Relaxed structures: Ta2NbGe2

Films of Ta2NbGe2 with (100) faces were cut to different thicknesses. Each has the bulk's composition, and bare surfaces. Indices refer to the conventional cell of the ordered crystal (P4/mbm). The in-plane lattice was held at the bulk's, and all atoms relaxed.

Ta2NbGe2 (P4/mbm), relaxed in vdW-DF2 (VASP):
{"group": "P4/mbm", "cell": {"a": 7.034, "c": 3.63}, "sites": [["Ge", "4h", 0.1381, 0.3619, 0.5], ["Nb", "2b", 0, 0, 0.5], ["Ta", "4g", 0.1614, 0.6614, 0]]}

The (100) surface of Ta2NbGe2 (P4/mbm), 3.4 Å film, relaxed in r2SCAN (VASP):
5
Lattice="6.8361 0 0 0 3.5499 0 0 0 15.2469" pbc="T T F"
Ge 0.721 1.775 6.451
Ta 5.505 0 6.907
Nb 3.418 1.775 7.623
Ta 1.331 0 8.34
Ge 6.115 1.775 8.796

The (100) surface of Ta2NbGe2 (P4/mbm), 3.4 Å film, relaxed in PBEsol (GPAW):
5
Lattice="6.8096 0 0 0 3.5277 0 0 0 15.2469" pbc="T T F"
Ge 0.726 1.764 6.438
Ta 5.471 0 6.906
Nb 3.405 1.764 7.623
Ta 1.338 0 8.341
Ge 6.084 1.764 8.809

The (100) surface of Ta2NbGe2 (P4/mbm), 3.4 Å film, relaxed in vdW-DF2 (VASP):
5
Lattice="7.0344 0 0 0 3.6293 0 0 0 15.2469" pbc="T T F"
Ge 0.769 1.815 6.334
Ta 5.672 0 6.922
Nb 3.517 1.815 7.623
Ta 1.362 0 8.325
Ge 6.265 1.815 8.913

The (100) surface of Ta2NbGe2 (P4/mbm), 6.8 Å film, relaxed in r2SCAN (VASP):
10
Lattice="6.8361 0 0 0 3.5499 0 0 0 18.6509" pbc="T T F"
Ge 0.905 1.775 6.573
Ta 5.556 0 6.752
Nb 3.461 1.775 7.577
Ge 6.007 1.775 8.582
Ta 1.163 0 8.782
Ta 4.581 0 9.869
Ge 2.589 1.775 10.069
Nb 0.043 1.775 11.074
Ta 2.138 0 11.899
Ge 4.323 1.775 12.078

The (100) surface of Ta2NbGe2 (P4/mbm), 6.8 Å film, relaxed in PBEsol (GPAW):
10
Lattice="6.8096 0 0 0 3.5277 0 0 0 18.6509" pbc="T T F"
Ge 0.904 1.764 6.566
Ta 5.512 0 6.758
Nb 3.446 1.764 7.592
Ge 5.99 1.764 8.582
Ta 1.172 0 8.777
Ta 4.577 0 9.874
Ge 2.585 1.764 10.069
Nb 0.041 1.764 11.059
Ta 2.107 0 11.893
Ge 4.309 1.764 12.085

The (100) surface of Ta2NbGe2 (P4/mbm), 6.8 Å film, relaxed in vdW-DF2 (VASP):
10
Lattice="7.0344 0 0 0 3.6293 0 0 0 18.6509" pbc="T T F"
Ge 0.951 1.815 6.419
Ta 5.667 0 6.693
Nb 3.562 1.815 7.538
Ge 6.191 1.815 8.564
Ta 1.214 0 8.746
Ta 4.731 0 9.905
Ge 2.674 1.815 10.087
Nb 0.045 1.815 11.113
Ta 2.15 0 11.957
Ge 4.468 1.815 12.232

The (100) surface of Ta2NbGe2 (P4/mbm), 10.2 Å film, relaxed in r2SCAN (VASP):
15
Lattice="6.8361 0 0 0 3.5499 0 0 0 22.0548" pbc="T T F"
Ge 0.87 1.775 6.548
Ta 5.449 0 6.73
Nb 3.392 1.775 7.591
Ge 5.939 1.775 8.525
Ta 1.093 0 8.793
Ta 4.556 0 9.894
Ge 2.515 1.775 10.102
Nb 0 1.775 11.027
Ge 4.321 1.775 11.953
Ta 2.28 0 12.161
Ta 5.744 0 13.262
Ge 0.897 1.775 13.529
Nb 3.444 1.775 14.464
Ta 1.387 0 15.325
Ge 5.966 1.775 15.507

The (100) surface of Ta2NbGe2 (P4/mbm), 10.2 Å film, relaxed in PBEsol (GPAW):
15
Lattice="6.8096 0 0 0 3.5277 0 0 0 22.0548" pbc="T T F"
Ge 0.864 1.764 6.55
Ta 5.407 0 6.744
Nb 3.378 1.764 7.617
Ge 5.923 1.764 8.538
Ta 1.097 0 8.792
Ta 4.537 0 9.888
Ge 2.497 1.764 10.109
Nb 0 1.764 11.027
Ge 4.312 1.764 11.946
Ta 2.273 0 12.166
Ta 5.712 0 13.263
Ge 0.887 1.764 13.516
Nb 3.432 1.764 14.438
Ta 1.403 0 15.311
Ge 5.945 1.764 15.504

The (100) surface of Ta2NbGe2 (P4/mbm), 10.2 Å film, relaxed in vdW-DF2 (VASP):
15
Lattice="7.0344 0 0 0 3.6293 0 0 0 22.0548" pbc="T T F"
Ge 0.903 1.815 6.348
Ta 5.541 0 6.632
Nb 3.475 1.815 7.509
Ge 6.102 1.815 8.468
Ta 1.105 0 8.719
Ta 4.675 0 9.876
Ge 2.565 1.815 10.064
Nb 0 1.815 11.027
Ge 4.47 1.815 11.99
Ta 2.359 0 12.179
Ta 5.929 0 13.336
Ge 0.932 1.815 13.587
Nb 3.559 1.815 14.546
Ta 1.493 0 15.423
Ge 6.131 1.815 15.706
